Ni2Cu3Al4In (Cm)

Ni2Cu3Al4In was built from Ni2Cu3Al5 (Cm; itself made from AlCu by substitution) by replacing 20% of the Al by In in an ordered pattern.

The geometry is from r2SCAN (our DFT code, 500 eV cutoff) under symmetry constraints. Single-point runs followed with the hybrid HSE06 (our DFT code) and the hybrid HISS (our DFT code). Values from the machine-learned potential MACE-MPA-0 follow a separate relaxation.

Computing times, on virtual CPUs of a shared AMD EPYC server
Method | k-points | One run
r2SCAN (our DFT code) | 9×9×9 | 3.4 min on 2 CPUs
r2SCAN (GPAW) | 9×9×9 | not given
r2SCAN (our DFT code, second run) | 9×9×9 | 92 s on 2 CPUs
HISS (our DFT code) | 9×9×9 | 93 s on 16 CPUs
HSE06 (our DFT code) | 9×9×9 | 98 s on 16 CPUs
MACE-MPA-0 | n/a | under 1 s on 1 CPU
One run is the wall time to compute the 10-atom cell from scratch, at fixed geometry with those k-points, plus any analysis of its bands, orbitals and charges, which differs between methods.

The properties listed below are for a state with no moment on Ni. HSE06 tends to make a metal's bands too wide and its moments too large, so a GGA is often nearer to measurement. HISS tends to make a metal's bands too wide and its moments too large, so a GGA is often nearer to measurement. HISS is a doubly range-separated hybrid on PBE, with exact exchange only at middle range. The density of states is a broadened average over interpolated bands, and can be 20% or more from the value at the Fermi level itself.

The crystal is monoclinic (Cm). Its primitive cell in extended XYZ format, in Å:
10
Lattice="0 -4.0713 0 -6.0769 2.0356 -0.1324 -2.2152 2.0356 -5.6874" pbc="T T T"
In -4.138 0 -2.91
Al -4.544 2.036 -4.883
Al -3.628 -2.036 -0.914
Al -7.724 2.036 -4.548
Al -0.656 -2.036 -1.268
Ni -6.045 -2.036 -0.157
Ni -2.515 -2.036 -3.154
Cu -2.02 0 -1.566
Cu -6.29 0 -4.245
Cu -5.831 2.036 -2.678

Property | Method and value
Formation energy (eV/atom) | r2SCAN gives −0.277, MACE-MPA-0 gives −0.257
Volume per atom (Å³) | r2SCAN gives 13.95, MACE-MPA-0 gives 14.32
Bulk modulus (GPa) | MACE-MPA-0 gives 118
Density of states within 0.4 eV of E_F (states/eV per atom) | r2SCAN gives 0.29, HSE06 gives 0.23, HISS gives 0.21

It has no band gap in r2SCAN. It has none in HISS or HSE06 either.

At 0 K, MACE-MPA-0 finds no imaginary vibration in a supercell of 80 atoms. Its r2SCAN energy of mixing from Ni2Cu3Al5 and Ni2Cu3In5 in the Cm structure is +55 meV/atom.